Cs2Co4Se3S (Amm2)

Cs2Co4Se3S was modelled from CsCo2Se2 (I4/mmm) by replacing 25% of the Se by S in an ordered pattern.

How was it computed?
PBEsol: plane-wave DFT, gave the structure
PET-OMat-S: machine-learned potential, relaxed for itself
r2SCAN: meta-GGA DFT, relaxed for itself

Computing times, on virtual CPUs of a shared AMD EPYC server
Method | k-points | One run
PBEsol | 6×6×6 | 3 min on 1 CPU
r2SCAN | 6×6×6 | 82 s on 2 CPUs
PET-OMat-S | n/a | under 1 s on 1 CPU
PBEsol+DMFT (w2dynamics) | 8×6×8 | not given
One run is the wall time to compute the 10-atom cell from scratch, at fixed geometry with those k-points, plus any analysis of its bands, orbitals and charges, which differs between methods. DMFT's k-points and times are for primitive cells, which can have fewer atoms, and one run covers its bands and all the iterations of its loop.

The formation energy's elemental references include the S8 molecule. The spins were started parallel, and another order may lie lower.

Where are the atoms?
data_Cs2Co4Se3S
_symmetry_space_group_name_H-M 'Amm2'
_symmetry_Int_Tables_number 38
_cell_length_a 5.382
_cell_length_b 5.381
_cell_length_c 14.088
_cell_angle_alpha 90
_cell_angle_beta 90
_cell_angle_gamma 90
loop_
_atom_site_label
_atom_site_fract_x
_atom_site_fract_y
_atom_site_fract_z
Co1 0.245 0.2453 0.253
S1 0 0 0.3311
Se1 0.5 0 0.8438
Se2 0.5 0 0.1598
Se3 0 0 0.6594
Cs1 0 0 0.9974
Cs2 0.5 0 0.4967

What does the calculation predict?
Property | Method and value
Formation energy (eV/atom) | PBEsol gives −0.565, PET-OMat-S gives −0.515
Spin moment per atom (μB) | PBEsol gives 0.34, r2SCAN gives 1.00
Volume per atom (Å³) | PBEsol gives 20.40, PET-OMat-S gives 21.92
Bulk modulus (GPa) | PBEsol gives 49, PET-OMat-S gives 39

It has no band gap in PBEsol, and the states at the Fermi level are mainly Co d and Se p. The hybrid HSE06 in a DFT program has no result, as its electronic state failed the program's own checks. Dynamical mean-field theory (PBEsol+DMFT in w2dynamics; U = 7.3 eV and J = 0.88 eV on Co d; a static U of 3 eV on S p and 3 eV on Se p) describes the paramagnet at 600 K. Such results depend on U and J, and some true Mott insulators stay metals. The paramagnet is a Fermi liquid. It has a mass enhancement of 1.8 and no large unscreened d moment.

What is known of its stability?
At 0 K, PBEsol finds no imaginary vibration at the zone centre, though r2SCAN finds it unstable, with imaginary vibration at the zone centre (down to 445i cm⁻¹).